Relaxed structures: AuAg3

In AuAg3, every Au atom was replaced by Li, Zn, Pd or Pt. Each began in the structure of AuAg3, and the atoms and the lattice relaxed within its symmetry.

LiAg3 (Cmmm), relaxed in LDA (GPAW):
{"group": "Cmmm", "cell": {"a": 5.593, "b": 7.817, "c": 2.834}, "sites": [["Ag", "2d", 0, 0, 0.5], ["Ag", "4e", 0.25, 0.25, 0], ["Li", "2c", 0, 0.5, 0.5]]}

PdAg3 (Cmmm), relaxed in LDA (GPAW):
{"group": "Cmmm", "cell": {"a": 5.609, "b": 7.806, "c": 2.827}, "sites": [["Ag", "2d", 0, 0, 0.5], ["Ag", "4e", 0.25, 0.25, 0], ["Pd", "2c", 0, 0.5, 0.5]]}

PtAg3 (Cmmm), relaxed in LDA (GPAW) (doubtful):
{"group": "Cmmm", "cell": {"a": 5.636, "b": 7.805, "c": 2.83}, "sites": [["Ag", "2d", 0, 0, 0.5], ["Ag", "4e", 0.25, 0.25, 0], ["Pt", "2c", 0, 0.5, 0.5]]}

LiAg3 (Cmmm), held on the lattice of AuAg3, relaxed in LDA (GPAW):
{"group": "Cmmm", "cell": {"a": 5.684, "b": 8.025, "c": 2.843}, "sites": [["Ag", "2d", 0, 0, 0.5], ["Ag", "4e", 0.25, 0.25, 0], ["Li", "2c", 0, 0.5, 0.5]]}
